Relaxed structures: CsIF2

In CsIF2, every I atom was replaced by Cl or Br. Each began in the structure of CsIF2, and the atoms and the lattice relaxed within its symmetry.

CsIF2 (P63/mmc), relaxed in PBEsol (VASP) (doubtful: two programs disagree under PBEsol):
{"group": "P6_3/mmc", "cell": {"a": 4.883, "c": 12.496}, "sites": [["Cs", "2a", 0, 0, 0], ["F", "4f", "1/3", "2/3", 0.0816], ["I", "2c", "1/3", "2/3", 0.25]]}

CsIF2 (P63/mmc), relaxed in r2SCAN (VASP) (doubtful: two programs disagree under PBEsol):
{"group": "P6_3/mmc", "cell": {"a": 4.972, "c": 12.256}, "sites": [["Cs", "2a", 0, 0, 0], ["F", "4f", "1/3", "2/3", 0.0785], ["I", "2c", "1/3", "2/3", 0.25]]}

CsIF2 (P63/mmc), relaxed in WC (GPAW):
{"group": "P6_3/mmc", "cell": {"a": 4.907, "c": 12.671}, "sites": [["Cs", "2a", 0, 0, 0], ["F", "4f", "1/3", "2/3", 0.0827], ["I", "2c", "1/3", "2/3", 0.25]]}

CsIF2 (P63/mmc), relaxed in BEEF-vdW (VASP):
{"group": "P6_3/mmc", "cell": {"a": 5.016, "c": 13.2}, "sites": [["Cs", "2a", 0, 0, 0], ["F", "4f", "1/3", "2/3", 0.0876], ["I", "2c", "1/3", "2/3", 0.25]]}

CsIF2 (P63/mmc), relaxed in BLYP (SIESTA):
{"group": "P6_3/mmc", "cell": {"a": 4.904, "c": 13.719}, "sites": [["Cs", "2a", 0, 0, 0], ["F", "4f", "1/3", "2/3", 0.0901], ["I", "2c", "1/3", "2/3", 0.25]]}

CsClF2 (P63/mmc), relaxed in PBEsol (VASP) (doubtful: two programs disagree under PBEsol):
{"group": "P6_3/mmc", "cell": {"a": 4.89, "c": 11.366}, "sites": [["Cl", "2c", "1/3", "2/3", 0.25], ["Cs", "2a", 0, 0, 0], ["F", "4f", "1/3", "2/3", 0.0857]]}

CsClF2 (P63/mmc), relaxed in r2SCAN (VASP) (doubtful: two programs disagree under PBEsol):
{"group": "P6_3/mmc", "cell": {"a": 4.977, "c": 11.02}, "sites": [["Cl", "2c", "1/3", "2/3", 0.25], ["Cs", "2a", 0, 0, 0], ["F", "4f", "1/3", "2/3", 0.0807]]}

CsClF2 (P63/mmc), relaxed in WC (GPAW):
{"group": "P6_3/mmc", "cell": {"a": 4.912, "c": 11.504}, "sites": [["Cl", "2c", "1/3", "2/3", 0.25], ["Cs", "2a", 0, 0, 0], ["F", "4f", "1/3", "2/3", 0.0872]]}

CsClF2 (P63/mmc), relaxed in BLYP (SIESTA):
{"group": "P6_3/mmc", "cell": {"a": 4.926, "c": 12.254}, "sites": [["Cl", "2c", "1/3", "2/3", 0.25], ["Cs", "2a", 0, 0, 0], ["F", "4f", "1/3", "2/3", 0.0918]]}

CsBrF2 (P63/mmc), relaxed in HSE06 (VASP):
{"group": "P6_3/mmc", "cell": {"a": 4.906, "c": 12.36}, "sites": [["Br", "2c", "1/3", "2/3", 0.25], ["Cs", "2a", 0, 0, 0], ["F", "4f", "1/3", "2/3", 0.0915]]}

CsBrF2 (P63/mmc), relaxed in PBEsol (VASP):
{"group": "P6_3/mmc", "cell": {"a": 4.868, "c": 11.955}, "sites": [["Br", "2c", "1/3", "2/3", 0.25], ["Cs", "2a", 0, 0, 0], ["F", "4f", "1/3", "2/3", 0.0847]]}

CsBrF2 (P63/mmc), relaxed in WC (GPAW):
{"group": "P6_3/mmc", "cell": {"a": 4.893, "c": 12.115}, "sites": [["Br", "2c", "1/3", "2/3", 0.25], ["Cs", "2a", 0, 0, 0], ["F", "4f", "1/3", "2/3", 0.0861]]}

CsBrF2 (P63/mmc), relaxed in BEEF-vdW (VASP):
{"group": "P6_3/mmc", "cell": {"a": 4.973, "c": 12.644}, "sites": [["Br", "2c", "1/3", "2/3", 0.25], ["Cs", "2a", 0, 0, 0], ["F", "4f", "1/3", "2/3", 0.0905]]}

CsBrF2 (P63/mmc), relaxed in BLYP (SIESTA):
{"group": "P6_3/mmc", "cell": {"a": 4.891, "c": 12.941}, "sites": [["Br", "2c", "1/3", "2/3", 0.25], ["Cs", "2a", 0, 0, 0], ["F", "4f", "1/3", "2/3", 0.092]]}

CsBrF2 (P63/mmc), held on the lattice of CsIF2, relaxed in HSE06 (VASP) (doubtful: two programs disagree under PBEsol):
{"group": "P6_3/mmc", "cell": {"a": 4.939, "c": 12.898}, "sites": [["Br", "2c", "1/3", "2/3", 0.25], ["Cs", "2a", 0, 0, 0], ["F", "4f", "1/3", "2/3", 0.0974]]}

CsBrF2 (P63/mmc), held on the lattice of CsIF2, relaxed in PBEsol (VASP) (doubtful: two programs disagree under PBEsol):
{"group": "P6_3/mmc", "cell": {"a": 4.883, "c": 12.496}, "sites": [["Br", "2c", "1/3", "2/3", 0.25], ["Cs", "2a", 0, 0, 0], ["F", "4f", "1/3", "2/3", 0.0912]]}

CsBrF2 (P63/mmc), held on the lattice of CsIF2, relaxed in r2SCAN (VASP) (doubtful: two programs disagree under PBEsol):
{"group": "P6_3/mmc", "cell": {"a": 4.971, "c": 12.267}, "sites": [["Br", "2c", "1/3", "2/3", 0.25], ["Cs", "2a", 0, 0, 0], ["F", "4f", "1/3", "2/3", 0.0883]]}

CsBrF2 (P63/mmc), held on the lattice of CsIF2, relaxed in WC (GPAW):
{"group": "P6_3/mmc", "cell": {"a": 4.909, "c": 12.657}, "sites": [["Br", "2c", "1/3", "2/3", 0.25], ["Cs", "2a", 0, 0, 0], ["F", "4f", "1/3", "2/3", 0.0925]]}

CsBrF2 (P63/mmc), held on the lattice of CsIF2, relaxed in BLYP (SIESTA):
{"group": "P6_3/mmc", "cell": {"a": 4.903, "c": 13.72}, "sites": [["Br", "2c", "1/3", "2/3", 0.25], ["Cs", "2a", 0, 0, 0], ["F", "4f", "1/3", "2/3", 0.0998]]}
